Relaxed structures: NiZnAs

One point defect at a time was put into NiZnAs: Zn-on-Ni antisite; Ni interstitial. The perfect cell has 24 atoms. Its lattice was held, and the atoms relaxed.

NiZnAs (P4/nmm), relaxed in r2SCAN:
{"group": "P4/nmm", "origin": 2, "cell": {"a": 3.943, "c": 5.528}, "sites": [["As", "2c", 0.25, 0.25, 0.7405], ["Ni", "2a", 0.25, 0.75, 0], ["Zn", "2c", 0.25, 0.25, 0.2922]]}

NiZnAs (P4/nmm), relaxed in r2SCAN+rVV10:
{"group": "P4/nmm", "origin": 2, "cell": {"a": 3.923, "c": 5.515}, "sites": [["As", "2c", 0.25, 0.25, 0.7394], ["Ni", "2a", 0.25, 0.75, 0], ["Zn", "2c", 0.25, 0.25, 0.2921]]}

A neutral Zn-on-Ni antisite in NiZnAs (P4/nmm), 24-atom cell, relaxed in r2SCAN:
{"group": "I-4m2", "cell": {"a": 7.886, "c": 11.055}, "sites": [["As", "8i", 0, 0.2493, 0.3731], ["As", "8i", 0, 0.258, 0.863], ["Ni", "2b", 0, 0, 0.5], ["Ni", "4f", 0, 0.5, 0.5012], ["Ni", "8g", 0.2418, 0.2418, 0], ["Zn", "2a", 0, 0, 0], ["Zn", "8i", 0, 0.2481, 0.6414], ["Zn", "8i", 0, 0.2602, 0.1515]]}

A neutral Zn-on-Ni antisite in NiZnAs (P4/nmm), 24-atom cell, relaxed in PBEsol:
{"group": "I-4m2", "cell": {"a": 7.832, "c": 11.035}, "sites": [["As", "8i", 0, 0.2495, 0.3722], ["As", "8i", 0, 0.2589, 0.862], ["Ni", "2b", 0, 0, 0.5], ["Ni", "4f", 0, 0.5, 0.5008], ["Ni", "8g", 0.2424, 0.2424, 0], ["Zn", "2a", 0, 0, 0], ["Zn", "8i", 0, 0.2475, 0.6411], ["Zn", "8i", 0, 0.2589, 0.1513]]}

A neutral Zn-on-Ni antisite in NiZnAs (P4/nmm), 24-atom cell, relaxed in r2SCAN+rVV10:
{"group": "I-4m2", "cell": {"a": 7.845, "c": 11.029}, "sites": [["As", "8i", 0, 0.2493, 0.3726], ["As", "8i", 0, 0.2579, 0.8624], ["Ni", "2b", 0, 0, 0.5], ["Ni", "4f", 0, 0.5, 0.5011], ["Ni", "8g", 0.2419, 0.2419, 0], ["Zn", "2a", 0, 0, 0], ["Zn", "8i", 0, 0.248, 0.6413], ["Zn", "8i", 0, 0.2596, 0.1514]]}

A neutral Ni interstitial in NiZnAs (P4/nmm), 24-atom cell, relaxed in r2SCAN:
{"group": "I-4m2", "cell": {"a": 7.886, "c": 11.055}, "sites": [["As", "8i", 0, 0.2465, 0.129], ["As", "8i", 0, 0.2532, 0.6292], ["Ni", "2a", 0, 0, 0], ["Ni", "2b", 0, 0, 0.5], ["Ni", "2c", 0, 0.5, 0.25], ["Ni", "4f", 0, 0.5, 0.0023], ["Ni", "8g", 0.247, 0.247, 0], ["Zn", "8i", 0, 0.2328, 0.3581], ["Zn", "8i", 0, 0.251, 0.8528]]}

A neutral Ni interstitial in NiZnAs (P4/nmm), 24-atom cell, relaxed in PBEsol:
{"group": "I-4m2", "cell": {"a": 7.832, "c": 11.035}, "sites": [["As", "8i", 0, 0.2457, 0.1296], ["As", "8i", 0, 0.2539, 0.6299], ["Ni", "2a", 0, 0, 0], ["Ni", "2b", 0, 0, 0.5], ["Ni", "2c", 0, 0.5, 0.25], ["Ni", "4f", 0, 0.5, 0.0035], ["Ni", "8g", 0.2475, 0.2475, 0], ["Zn", "8i", 0, 0.2322, 0.3576], ["Zn", "8i", 0, 0.2511, 0.8529]]}

A neutral Ni interstitial in NiZnAs (P4/nmm), 24-atom cell, relaxed in r2SCAN+rVV10:
{"group": "I-4m2", "cell": {"a": 7.845, "c": 11.029}, "sites": [["As", "8i", 0, 0.2459, 0.1296], ["As", "8i", 0, 0.2534, 0.6297], ["Ni", "2a", 0, 0, 0], ["Ni", "2b", 0, 0, 0.5], ["Ni", "2c", 0, 0.5, 0.25], ["Ni", "4f", 0, 0.5, 0.0028], ["Ni", "8g", 0.2471, 0.2471, 0], ["Zn", "8i", 0, 0.2326, 0.358], ["Zn", "8i", 0, 0.2512, 0.8529]]}
